Relaxed structures: ThRu2Ge2

Films of ThRu2Ge2 with (100) faces were cut to different thicknesses. Each has the bulk's composition, and bare surfaces. The in-plane lattice was held at the bulk's, and all atoms relaxed.

The (100) surface of ThRu2Ge2 (I4/mmm), 8.5 Å film, relaxed in r2SCAN+rVV10:
20
Lattice="9.8848 0 0 0 4.274 0 0 0 19.3728" pbc="T T F"
Ge 3.38 2.137 6.337
Ge 6.504 2.137 6.337
Th 0 2.137 6.525
Ru 2.208 0 6.625
Ru 7.676 0 6.625
Th 4.942 0 8.286
Ru 2.362 2.137 8.609
Ru 7.523 2.137 8.609
Ge 1.23 0 8.81
Ge 8.655 0 8.81
Ge 3.712 2.137 10.563
Ge 6.173 2.137 10.563
Ru 2.58 0 10.764
Ru 7.305 0 10.764
Th 0 2.137 11.087
Ru 2.734 2.137 12.748
Ru 7.151 2.137 12.748
Th 4.942 0 12.848
Ge 1.562 0 13.036
Ge 8.323 0 13.036
